Relaxed structures: LaY2ScO6

Films of LaY2ScO6 with (010) faces were cut to different thicknesses. Each has the bulk's composition, and bare surfaces. Indices refer to the conventional cell of the ordered crystal (Cm). The in-plane lattice was held at the bulk's, and all atoms relaxed.

LaY2ScO6 (Cm), relaxed in HSE06:
{"group": "Cm", "cell": {"a": 13.122, "b": 3.765, "c": 6.188, "beta": 114.69}, "sites": [["La", "2a", 0.3841, 0, 0.7006], ["O", "2a", 0.0224, 0.5, 0.5348], ["O", "2a", 0.1739, 0.5, 0.0059], ["O", "2a", 0.1823, 0, 0.5099], ["O", "2a", 0.3201, 0, 0.0153], ["O", "2a", 0.3274, 0.5, 0.4565], ["O", "2a", 0.4921, 0.5, 0.0152], ["Sc", "2a", 0.3505, 0.5, 0.161], ["Y", "2a", 0.121, 0.5, 0.3058], ["Y", "2a", 0.1263, 0, 0.7947]]}

LaY2ScO6 (Cm), relaxed in PBEsol:
{"group": "Cm", "cell": {"a": 13.041, "b": 3.719, "c": 6.225, "beta": 116.48}, "sites": [["La", "2a", 0.3859, 0, 0.7089], ["O", "2a", 0.0161, 0.5, 0.5176], ["O", "2a", 0.172, 0.5, 0.0025], ["O", "2a", 0.1828, 0, 0.5124], ["O", "2a", 0.3209, 0, 0.0164], ["O", "2a", 0.3257, 0.5, 0.4591], ["O", "2a", 0.4936, 0.5, 0.0195], ["Sc", "2a", 0.3556, 0.5, 0.1738], ["Y", "2a", 0.1209, 0.5, 0.3008], ["Y", "2a", 0.1264, 0, 0.7891]]}

LaY2ScO6 (Cm), relaxed in r2SCAN:
{"group": "Cm", "cell": {"a": 13.151, "b": 3.751, "c": 6.243, "beta": 115.87}, "sites": [["La", "2a", 0.3852, 0, 0.7057], ["O", "2a", 0.0181, 0.5, 0.5227], ["O", "2a", 0.1727, 0.5, 0.0033], ["O", "2a", 0.1827, 0, 0.5118], ["O", "2a", 0.3207, 0, 0.0169], ["O", "2a", 0.3263, 0.5, 0.4576], ["O", "2a", 0.4935, 0.5, 0.0195], ["Sc", "2a", 0.3538, 0.5, 0.1697], ["Y", "2a", 0.1205, 0.5, 0.3017], ["Y", "2a", 0.1265, 0, 0.791]]}

LaY2ScO6 (Cm), relaxed in r2SCAN+D3(BJ):
{"group": "Cm", "cell": {"a": 13.114, "b": 3.72, "c": 6.26, "beta": 116.74}, "sites": [["La", "2a", 0.386, 0, 0.7097], ["O", "2a", 0.015, 0.5, 0.5131], ["O", "2a", 0.1708, 0.5, 0.0012], ["O", "2a", 0.1833, 0, 0.5135], ["O", "2a", 0.3208, 0, 0.0168], ["O", "2a", 0.3264, 0.5, 0.4589], ["O", "2a", 0.4937, 0.5, 0.0238], ["Sc", "2a", 0.357, 0.5, 0.176], ["Y", "2a", 0.1206, 0.5, 0.2993], ["Y", "2a", 0.1263, 0, 0.7876]]}

The (010) surface of LaY2ScO6 (Cm), 3.7 Å film, relaxed in HSE06:
20
Lattice="11.9544 -0.149 0 -0.3047 6.1762 0 0 0 14.86" pbc="T T F"
O 2.384 1.216 6.02
La 1.361 5.113 6.128
O 3.639 5.154 6.281
O 9.248 4.936 6.501
O 11.635 2.748 6.651
Y 10.215 0.946 6.789
O 7.967 0.816 6.907
Y 4.554 1.026 6.856
O 5.943 3.11 7.349
Sc 7.278 4.996 7.327
O 0.118 0.097 7.511
Sc 1.453 1.983 7.533
O 1.838 3.979 7.953
Y 10.379 4.039 8.004
Y 4.086 4.109 8.071
O 5.505 5.91 8.209
O 3.423 1.922 8.359
O 9.769 1.992 8.579
La 7.491 1.951 8.732
O 8.209 4.229 8.84

The (010) surface of LaY2ScO6 (Cm), 3.7 Å film, relaxed in PBEsol:
20
Lattice="11.6792 0.0025 0 -0.2191 6.2211 0 0 0 14.86" pbc="T T F"
O 2.434 1.249 5.954
La 1.47 5.239 5.99
O 3.693 5.24 6.325
O 11.326 2.849 6.483
O 9.052 5.115 6.512
Y 9.926 1.07 6.727
O 7.664 0.929 7.03
Y 4.562 1.069 6.955
O 0.144 0.123 7.36
Sc 1.41 2.014 7.402
O 5.874 3.235 7.5
Sc 7.14 5.126 7.458
O 1.715 4.038 7.83
Y 10.292 4.181 7.905
Y 3.977 4.179 8.133
O 3.322 2.003 8.348
O 5.376 5.959 8.377
O 9.642 2.13 8.535
La 7.419 2.129 8.87
O 8.164 4.36 8.906

The (010) surface of LaY2ScO6 (Cm), 3.7 Å film, relaxed in r2SCAN:
20
Lattice="11.8473 -0.0436 0 -0.2468 6.2363 0 0 0 14.86" pbc="T T F"
O 2.429 1.254 5.968
La 1.443 5.216 6.027
O 3.699 5.239 6.307
O 11.511 2.836 6.54
O 9.18 5.08 6.504
Y 10.089 1.038 6.741
Y 4.589 1.064 6.917
O 7.82 0.896 6.985
O 0.132 0.111 7.41
Sc 1.433 2.015 7.446
Sc 7.233 5.111 7.414
O 5.932 3.208 7.45
O 1.773 4.036 7.875
Y 10.39 4.161 7.943
Y 4.042 4.178 8.119
O 5.464 5.976 8.32
O 3.38 1.984 8.356
O 9.746 2.099 8.553
La 7.491 2.076 8.833
O 8.229 4.35 8.892

The (010) surface of LaY2ScO6 (Cm), 3.7 Å film, relaxed in r2SCAN+D3(BJ):
20
Lattice="11.7199 0.0217 0 -0.2096 6.2536 0 0 0 14.86" pbc="T T F"
O 2.462 1.275 5.925
La 1.508 5.278 5.946
O 3.73 5.274 6.334
O 11.358 2.869 6.441
O 9.078 5.154 6.512
Y 9.944 1.086 6.705
Y 4.606 1.08 6.979
O 7.662 0.943 7.054
O 0.142 0.124 7.315
Sc 1.411 2.028 7.367
O 5.898 3.262 7.545
Sc 7.166 5.165 7.493
O 1.698 4.059 7.806
Y 10.361 4.218 7.881
Y 3.979 4.202 8.155
O 3.323 2.017 8.348
O 5.393 5.985 8.419
O 9.695 2.158 8.526
La 7.473 2.162 8.914
O 8.217 4.412 8.935

The (010) surface of LaY2ScO6 (Cm), 5.6 Å film, relaxed in HSE06:
30
Lattice="11.9544 -0.149 0 -0.3047 6.1762 0 0 0 16.7201" pbc="T T F"
O 9.83 4.907 6.231
La 1.266 4.853 6.343
O 8.096 0.58 6.444
O 3.502 5.12 6.379
Sc 7.809 4.829 6.521
O 1.929 0.926 6.608
Y 10.37 0.904 6.686
Y 4.064 1.041 6.678
O 11.783 2.674 6.884
O 6.159 3.506 6.851
O 11.599 0.029 8.36
O 5.308 0.339 8.36
La 7.239 1.928 8.36
O 9.547 1.945 8.36
Sc 1.205 2.001 8.36
O 3.501 2.291 8.36
Y 10.474 3.974 8.36
O 1.631 4.154 8.36
Y 4.577 4.288 8.36
O 8.284 4.379 8.36
O 11.783 2.674 9.836
O 6.159 3.506 9.869
Y 10.37 0.904 10.034
Y 4.064 1.041 10.042
O 1.929 0.926 10.112
Sc 7.809 4.829 10.199
O 8.096 0.58 10.276
O 3.502 5.12 10.341
La 1.266 4.853 10.377
O 9.83 4.907 10.489

The (010) surface of LaY2ScO6 (Cm), 5.6 Å film, relaxed in PBEsol:
30
Lattice="11.6792 0.0025 0 -0.2191 6.2211 0 0 0 16.7201" pbc="T T F"
O 9.703 5.097 6.245
La 1.243 4.923 6.362
O 3.477 5.169 6.358
O 7.906 0.727 6.455
Sc 7.674 5.011 6.529
O 1.871 0.94 6.609
Y 4 1.025 6.664
Y 10.163 1.051 6.694
O 11.568 2.864 6.902
O 6.068 3.646 6.856
O 11.359 0.145 8.36
O 5.207 0.321 8.36
Sc 1.255 2.054 8.36
La 7.063 2.073 8.36
O 9.354 2.105 8.36
O 3.463 2.28 8.36
Y 10.282 4.142 8.36
O 1.736 4.203 8.36
Y 4.443 4.345 8.36
O 8.133 4.562 8.36
O 11.568 2.864 9.818
O 6.068 3.646 9.864
Y 10.163 1.051 10.026
O 1.871 0.94 10.111
Y 4 1.025 10.056
Sc 7.674 5.011 10.191
O 7.906 0.727 10.265
La 1.243 4.923 10.359
O 3.477 5.169 10.362
O 9.703 5.097 10.475

The (010) surface of LaY2ScO6 (Cm), 5.6 Å film, relaxed in r2SCAN:
30
Lattice="11.8473 -0.0436 0 -0.2468 6.2363 0 0 0 16.7201" pbc="T T F"
O 9.813 5.06 6.228
La 1.257 4.925 6.345
O 8.019 0.68 6.435
O 3.507 5.179 6.362
Sc 7.774 4.976 6.517
O 1.907 0.947 6.605
Y 4.048 1.039 6.66
Y 10.298 1.009 6.682
O 6.145 3.624 6.847
O 11.71 2.81 6.894
O 11.514 0.108 8.36
O 5.276 0.332 8.36
Sc 1.247 2.047 8.36
La 7.167 2.032 8.36
O 9.476 2.063 8.36
O 3.505 2.301 8.36
Y 10.415 4.107 8.36
O 1.701 4.205 8.36
Y 4.524 4.349 8.36
O 8.244 4.545 8.36
O 11.71 2.81 9.826
O 6.145 3.624 9.873
Y 10.298 1.009 10.038
O 1.907 0.947 10.115
Y 4.048 1.039 10.06
Sc 7.774 4.976 10.203
O 8.019 0.68 10.285
La 1.257 4.925 10.375
O 3.507 5.179 10.358
O 9.813 5.06 10.492

The (010) surface of LaY2ScO6 (Cm), 5.6 Å film, relaxed in r2SCAN+D3(BJ):
30
Lattice="11.7199 0.0217 0 -0.2096 6.2536 0 0 0 16.7201" pbc="T T F"
O 9.757 5.144 6.224
La 1.248 4.95 6.348
O 3.497 5.195 6.349
O 7.92 0.743 6.426
Sc 7.709 5.054 6.516
O 1.886 0.954 6.606
Y 4.022 1.028 6.652
Y 10.194 1.076 6.682
O 6.11 3.683 6.843
O 11.601 2.885 6.897
O 11.398 0.164 8.36
O 5.234 0.318 8.36
Sc 1.261 2.063 8.36
La 7.082 2.086 8.36
O 9.377 2.135 8.36
O 3.501 2.298 8.36
O 1.727 4.222 8.36
Y 10.326 4.179 8.36
Y 4.471 4.37 8.36
O 8.178 4.648 8.36
O 11.601 2.885 9.823
O 6.11 3.683 9.877
Y 10.194 1.076 10.038
O 1.886 0.954 10.114
Y 4.022 1.028 10.068
Sc 7.709 5.054 10.204
O 7.92 0.743 10.294
La 1.248 4.95 10.372
O 3.497 5.195 10.371
O 9.757 5.144 10.496

The (010) surface of LaY2ScO6 (Cm), 7.4 Å film, relaxed in HSE06:
40
Lattice="11.9544 -0.149 0 -0.3047 6.1762 0 0 0 18.5801" pbc="T T F"
O 3.549 5.196 6.193
La 1.296 5.062 6.272
O 2.409 1.252 6.442
O 7.942 0.839 6.581
Y 4.563 1.025 6.606
O 9.271 4.921 6.605
Y 10.135 0.883 6.759
O 11.61 2.68 6.848
O 6.07 3.402 6.801
Sc 7.251 5.024 7.088
O 0.108 0.015 7.673
Sc 1.236 1.921 7.867
O 1.908 3.887 8.044
Y 4.227 4.166 8.015
O 5.575 5.967 8.081
Y 10.196 3.952 8.248
O 4.488 2.039 8.47
La 7.187 1.959 8.467
O 9.622 1.844 8.586
O 7.854 4.238 8.872
O 2.029 1.224 9.708
O 3.492 5.006 9.994
La 1.058 5.122 10.113
O 10.312 5.053 10.11
Y 4.371 0.938 10.332
O 8.037 0.725 10.536
O 11.705 2.804 10.499
Y 10.357 1.004 10.565
Sc 7.061 4.935 10.713
O 5.933 3.028 10.907
Sc 1.426 2.011 11.493
O 5.48 5.843 11.732
O 0.245 0.388 11.779
Y 4.005 4.045 11.821
O 3.446 1.907 11.975
O 1.813 4.001 11.999
Y 10.388 4.039 11.974
O 8.234 4.266 12.138
La 7.426 1.9 12.308
O 9.679 2.033 12.387

The (010) surface of LaY2ScO6 (Cm), 7.4 Å film, relaxed in PBEsol:
40
Lattice="11.6792 0.0025 0 -0.2191 6.2211 0 0 0 18.5801" pbc="T T F"
La 1.385 5.231 6.223
O 3.623 5.3 6.217
O 2.418 1.287 6.421
O 7.6 0.928 6.621
Y 4.583 1.059 6.651
O 9.133 5.095 6.661
Y 9.857 0.999 6.752
O 11.307 2.774 6.822
O 6.013 3.549 6.882
Sc 7.144 5.165 7.191
O 0.142 0.049 7.68
Sc 1.228 1.979 7.832
O 1.888 3.966 7.972
Y 4.176 4.239 8.055
Y 10.032 4.036 8.285
O 5.491 6.062 8.299
O 4.42 2.122 8.477
O 9.368 1.939 8.57
La 7.014 2.112 8.577
O 7.779 4.346 8.937
O 2.049 1.234 9.643
O 3.419 5.048 10.01
La 1.065 5.221 10.004
O 10.15 5.234 10.103
Y 4.302 0.924 10.295
O 11.44 2.952 10.281
Y 10.125 1.13 10.525
O 7.838 0.857 10.608
Sc 6.958 5.091 10.748
O 5.872 3.16 10.9
Sc 1.414 2.054 11.39
O 0.282 0.437 11.698
Y 3.908 4.108 11.828
O 5.358 5.883 11.758
O 3.403 1.983 11.919
Y 10.313 4.171 11.929
O 1.651 4.037 11.96
O 8.148 4.399 12.159
La 7.334 2.121 12.357
O 9.572 2.19 12.363

The (010) surface of LaY2ScO6 (Cm), 7.4 Å film, relaxed in r2SCAN:
40
Lattice="11.8473 -0.0436 0 -0.2468 6.2363 0 0 0 18.5801" pbc="T T F"
La 1.344 5.165 6.238
O 3.603 5.285 6.199
O 2.42 1.287 6.417
O 7.786 0.906 6.587
Y 4.579 1.051 6.613
O 9.248 5.066 6.636
Y 10.025 0.971 6.745
O 11.497 2.774 6.826
O 6.077 3.534 6.837
Sc 7.234 5.151 7.144
O 0.125 0.031 7.686
Sc 1.242 1.966 7.846
O 1.912 3.949 8.006
Y 4.226 4.239 8.036
O 5.558 6.065 8.21
Y 10.159 4.041 8.278
O 4.47 2.109 8.457
La 7.12 2.073 8.516
O 9.522 1.926 8.571
O 7.859 4.34 8.911
O 2.059 1.243 9.669
O 3.475 5.066 10.01
La 1.073 5.213 10.064
O 10.27 5.205 10.123
Y 4.358 0.944 10.303
O 11.605 2.925 10.37
Y 10.273 1.099 10.544
O 7.959 0.809 10.574
Sc 7.042 5.062 10.734
O 5.926 3.127 10.894
Sc 1.434 2.055 11.436
O 0.277 0.438 11.743
Y 3.977 4.111 11.835
O 5.45 5.914 11.754
O 3.447 1.969 11.944
O 1.739 4.046 11.993
Y 10.379 4.147 11.967
O 8.22 4.383 12.163
La 7.391 2.025 12.342
O 9.65 2.145 12.381
